Relaxed structures: SrZnSbF

In SrZnSbF, every Sr atom was replaced by Ca or Ba. Each began in the structure of SrZnSbF, and the atoms and the lattice relaxed within its symmetry.

SrZnSbF (P4/nmm), relaxed in PBEsol (Quantum ESPRESSO):
{"group": "P4/nmm", "origin": 2, "cell": {"a": 4.259, "c": 9.323}, "sites": [["F", "2a", 0.25, 0.75, 0], ["Sb", "2c", 0.25, 0.25, 0.32], ["Sr", "2c", 0.25, 0.25, 0.8608], ["Zn", "2b", 0.25, 0.75, 0.5]]}

SrZnSbF (P4/nmm), relaxed in LDA (GPAW):
{"group": "P4/nmm", "origin": 2, "cell": {"a": 4.206, "c": 9.168}, "sites": [["F", "2a", 0.25, 0.75, 0], ["Sb", "2c", 0.25, 0.25, 0.3198], ["Sr", "2c", 0.25, 0.25, 0.8605], ["Zn", "2b", 0.25, 0.75, 0.5]]}

CaZnSbF (P4/nmm), relaxed in LDA (GPAW):
{"group": "P4/nmm", "origin": 2, "cell": {"a": 4.07, "c": 8.948}, "sites": [["Ca", "2c", 0.25, 0.25, 0.8708], ["F", "2a", 0.25, 0.75, 0], ["Sb", "2c", 0.25, 0.25, 0.3088], ["Zn", "2b", 0.25, 0.75, 0.5]]}

BaZnSbF (P4/nmm), relaxed in PBEsol (Quantum ESPRESSO):
{"group": "P4/nmm", "origin": 2, "cell": {"a": 4.403, "c": 9.611}, "sites": [["Ba", "2c", 0.25, 0.25, 0.8485], ["F", "2a", 0.25, 0.75, 0], ["Sb", "2c", 0.25, 0.25, 0.3321], ["Zn", "2b", 0.25, 0.75, 0.5]]}

BaZnSbF (P4/nmm), relaxed in LDA (GPAW):
{"group": "P4/nmm", "origin": 2, "cell": {"a": 4.358, "c": 9.463}, "sites": [["Ba", "2c", 0.25, 0.25, 0.8486], ["F", "2a", 0.25, 0.75, 0], ["Sb", "2c", 0.25, 0.25, 0.3327], ["Zn", "2b", 0.25, 0.75, 0.5]]}

BaZnSbF (P4/nmm), held on the lattice of SrZnSbF, relaxed in PBEsol (Quantum ESPRESSO):
{"group": "P4/nmm", "origin": 2, "cell": {"a": 4.265, "c": 9.285}, "sites": [["Ba", "2c", 0.25, 0.25, 0.8438], ["F", "2a", 0.25, 0.75, 0], ["Sb", "2c", 0.25, 0.25, 0.3267], ["Zn", "2b", 0.25, 0.75, 0.5]]}

BaZnSbF (P4/nmm), held on the lattice of SrZnSbF, relaxed in LDA (GPAW):
{"group": "P4/nmm", "origin": 2, "cell": {"a": 4.213, "c": 9.134}, "sites": [["Ba", "2c", 0.25, 0.25, 0.8435], ["F", "2a", 0.25, 0.75, 0], ["Sb", "2c", 0.25, 0.25, 0.3271], ["Zn", "2b", 0.25, 0.75, 0.5]]}
